Relaxed structures: Ta2O2F3

One point defect at a time was put into Ta2O2F3: F vacancy (site 1 of 2); Ta vacancy. The perfect cell has 28 atoms. Its lattice was held, and the atoms relaxed.

Ta2O2F3 (C2/c), relaxed in PBE:
{"group": "C2/c", "cell": {"a": 13.108, "b": 5.244, "c": 5.757, "beta": 110.14}, "sites": [["F", "4e", 0, 0.1164, 0.25], ["F", "8f", 0.1038, 0.4504, 0.971], ["O", "8f", 0.1996, 0.0386, 0.6363], ["Ta", "8f", 0.1605, 0.2466, 0.3131]]}

A neutral F vacancy (site 1 of 2) in Ta2O2F3 (C2/c), 28-atom cell, relaxed in PBE:
27
Lattice="-2.6142 -2.2753 6.1497 2.6291 3.4821 6.1601 -5.2446 5.7562 0.0232" pbc="T T T"
F -2.348 2.218 1.304
O -5.418 5.619 2.46
O -2.868 0.718 3.737
O -2.416 3.606 3.721
O -2.75 6.509 3.706
Ta -1.361 -0.475 4.14
Ta -3.922 2.424 4.199
Ta 1.326 2.389 4.178
Ta -1.305 5.282 4.2
F -0.282 1.258 4.856
F -4.99 4.117 4.877
F 0.303 4.126 4.899
F -3.218 2.048 6.169
F -1.993 4.929 6.174
F -3.218 7.794 6.174
F -0.269 2.848 7.423
F -5.485 2.828 7.453
F -4.963 5.738 7.452
Ta -3.91 1.679 8.147
Ta -1.331 4.557 8.148
Ta -3.92 7.436 8.148
Ta -6.567 4.558 8.172
O -2.414 0.449 8.56
O -2.805 3.35 8.618
O -2.425 6.232 8.642
O 0.19 1.359 9.887
F -2.853 4.721 11.065

A neutral Ta vacancy in Ta2O2F3 (C2/c), 28-atom cell, relaxed in PBE:
27
Lattice="-2.6142 -2.2753 6.1497 2.6291 3.4821 6.1601 -5.2446 5.7562 0.0232" pbc="T T T"
F -2.225 2.112 1.357
O -5.827 5.371 2.712
O -2.391 3.619 3.727
O -2.849 0.726 3.767
O -2.791 6.624 3.779
Ta 1.394 2.454 4.018
Ta -3.925 2.433 4.193
Ta -1.382 5.362 4.171
Ta -1.41 -0.377 4.439
F -0.192 1.246 4.828
F 0.307 4.089 4.831
F -5.071 4.071 4.895
F -2.109 -0.773 6.145
F -3.152 2.023 6.145
F -3.291 7.914 6.107
F -1.938 4.969 6.177
F -4.909 5.868 7.325
F -5.447 2.524 7.391
F -0.257 2.834 7.476
Ta -3.87 7.345 7.956
Ta -3.907 1.667 8.113
Ta -1.285 4.561 8.171
O -2.832 3.371 8.633
O -2.398 6.246 8.582
O -2.338 0.528 8.738
O 0.29 1.425 9.776
F -2.846 4.695 11.06
